Computed properties of CaO6Br2 (C2/c)

CaO6Br2 was built from BaO6Br2 (C2/c) by replacing Ba by Ca.

Method
Structure relaxed by r2SCAN in our DFT code. Relaxed separately: PBEsol (our DFT code) and the machine-learned potential SevenNet-0.

Computing times, on virtual CPUs of a shared AMD EPYC server
Method | k-points | One run
r2SCAN (our DFT code) | 4×4×4 | 55 s on 1 CPU
PBEsol (our DFT code) | 4×4×4 | 39 s on 1 CPU
TPSS (VASP) | 4×4×4 | not given
SevenNet-0 | n/a | under 1 s on 1 CPU
One run is the wall time to compute the 18-atom cell from scratch, at fixed geometry with those k-points, plus any analysis of its bands, orbitals and charges, which differs between methods.

The formation energy's elemental references include the Br2 molecule.

Properties
Property | Method and value
Band gap (eV) | r2SCAN gives 4.44, PBEsol gives 3.74
Formation energy (eV/atom) | r2SCAN gives −0.721, PBEsol gives −0.773, SevenNet-0 gives −0.714
Volume per atom (Å³) | r2SCAN gives 15.12, PBEsol gives 14.88, SevenNet-0 gives 15.93
Mean static permittivity | PBEsol gives 11.9
Bulk modulus (GPa) | r2SCAN gives 36, PBEsol gives 32
Harmonic-mean hole mass (m_e) | r2SCAN gives 1.98, PBEsol gives 1.91

In r2SCAN the gap is nearly direct; the valence edge is mainly O p; the conduction edge is mainly Br p and O p. The hybrid HSE06 in our DFT code has no result, as its relaxation didn't settle in 28 steps. The hybrid PBE0 in our DFT code has no result, as its relaxation didn't settle in 14 steps.

Stability
At 0 K, PBEsol finds no imaginary vibration at the zone centre, though SevenNet-0 finds it unstable, with imaginary vibration at the zone centre (down to 35i cm⁻¹).

Structure
The crystal is monoclinic, C2/c (No. 15), with a = 11.568 Å, b = 7.729 Å, c = 7.735 Å, β = 128.1°. Its sites are O 8f (0.0980, 0.665, 0.086), 8f (0.1329, 0.044, 0.138), 8f (0.1830, 0.386, 0.001); Br 8f (0.1914, 0.482, 0.202); Ca 4e (0, 0.163, 3/4).